Relaxed structures: ZrPtNi4

One point defect at a time was put into ZrPtNi4: Ni vacancy; Ni-on-Pt antisite; N interstitial. The perfect cell has 24 atoms. Its lattice was held, and the atoms relaxed.

A neutral Ni vacancy in ZrPtNi4 (F-43m), 24-atom cell, spin-polarized, relaxed in r2SCAN:
{"group": "R3m", "cell": {"a": 9.51, "c": 11.648}, "sites": [["Ni", "9b", 0.0001, 0.5001, 0.6238], ["Ni", "9b", 0.0834, 0.1667, 0.7885], ["Ni", "9b", 0.1631, 0.0815, 0.4619], ["Ni", "18c", 0.0833, 0.415, 0.7919], ["Pt", "3a", 0, 0, 0.2489], ["Pt", "9b", 0.0011, 0.5005, 0.2511], ["Zr", "3a", 0, 0, 0.0001], ["Zr", "9b", 0.1669, 0.3338, 0.3332]]}

A neutral Ni vacancy in ZrPtNi4 (F-43m), 24-atom cell, spin-polarized, relaxed in PBEsol:
{"group": "R3m", "cell": {"a": 9.469, "c": 11.597}, "sites": [["Ni", "9b", 0.0834, 0.1668, 0.7877], ["Ni", "9b", 0.1639, 0.0819, 0.4631], ["Ni", "9b", 0.167, 0.3339, 0.9574], ["Ni", "18c", 0.0834, 0.4155, 0.7917], ["Pt", "3a", 0, 0, 0.2501], ["Pt", "9b", 0.0009, 0.5005, 0.2507], ["Zr", "3a", 0, 0, 0.9996], ["Zr", "9b", 0.1672, 0.3344, 0.3332]]}

A neutral Ni-on-Pt antisite in ZrPtNi4 (F-43m), 24-atom cell, relaxed in r2SCAN:
{"group": "P-43m", "cell": {"a": 6.725}, "sites": [["Ni", "1b", 0.5, 0.5, 0.5], ["Ni", "4e", 0.1265, 0.1265, 0.1265], ["Ni", "12i", 0.1285, 0.3755, 0.3755], ["Pt", "3d", 0, 0, 0.5], ["Zr", "4e", 0.2513, 0.2513, 0.7487]]}

A neutral Ni-on-Pt antisite in ZrPtNi4 (F-43m), 24-atom cell, relaxed in PBEsol:
{"group": "P-43m", "cell": {"a": 6.695}, "sites": [["Ni", "1b", 0.5, 0.5, 0.5], ["Ni", "4e", 0.1263, 0.1263, 0.1263], ["Ni", "12i", 0.1281, 0.3754, 0.3754], ["Pt", "3d", 0, 0, 0.5], ["Zr", "4e", 0.2513, 0.2513, 0.7487]]}

A neutral N interstitial in ZrPtNi4 (F-43m), 24-atom cell, relaxed in r2SCAN:
25
Lattice="0 0 6.7249 6.7249 0 0 0 6.7249 0" pbc="T T T"
Zr 3.338 3.378 0.036
Zr 0.14 6.713 0.14
Ni 0.846 2.518 0.846
Ni 5.896 4.17 0.847
Ni 4.217 5.896 0.839
Ni 2.562 0.85 0.893
Pt 5.073 1.693 1.671
Pt 1.723 5.03 1.723
Ni 2.535 2.546 2.535
Ni 4.203 4.212 2.514
Ni 5.922 5.876 2.506
Ni 0.893 0.85 2.562
Zr 0.036 3.378 3.338
Zr 3.348 6.698 3.348
Ni 5.864 0.918 4.037
Ni 4.168 2.556 4.168
Ni 2.514 4.212 4.203
Ni 0.839 5.896 4.217
Pt 5.013 4.797 5.013
Pt 1.671 1.693 5.073
N 5.421 6.667 5.421
Ni 4.037 0.918 5.864
Ni 5.895 2.5 5.895
Ni 0.847 4.17 5.896
Ni 2.506 5.876 5.922

A neutral N interstitial in ZrPtNi4 (F-43m), 24-atom cell, relaxed in PBEsol:
25
Lattice="0 0 6.6953 6.6953 0 0 0 6.6953 0" pbc="T T T"
Zr 3.321 3.362 0.037
Zr 0.137 6.686 0.137
Ni 0.843 2.505 0.843
Ni 5.869 4.151 0.842
Ni 4.208 5.875 0.829
Ni 2.552 0.845 0.892
Pt 5.048 1.686 1.665
Pt 1.717 5.012 1.717
Ni 2.522 2.538 2.522
Ni 4.184 4.197 2.501
Ni 5.897 5.85 2.497
Ni 0.892 0.845 2.552
Zr 0.037 3.362 3.321
Zr 3.338 6.669 3.338
Ni 5.841 0.921 4.023
Ni 4.149 2.542 4.149
Ni 2.501 4.197 4.184
Ni 0.829 5.875 4.208
Pt 1.665 1.686 5.048
Pt 4.988 4.767 4.988
N 5.391 6.62 5.391
Ni 4.023 0.921 5.841
Ni 5.869 2.484 5.869
Ni 0.842 4.151 5.869
Ni 2.497 5.85 5.897
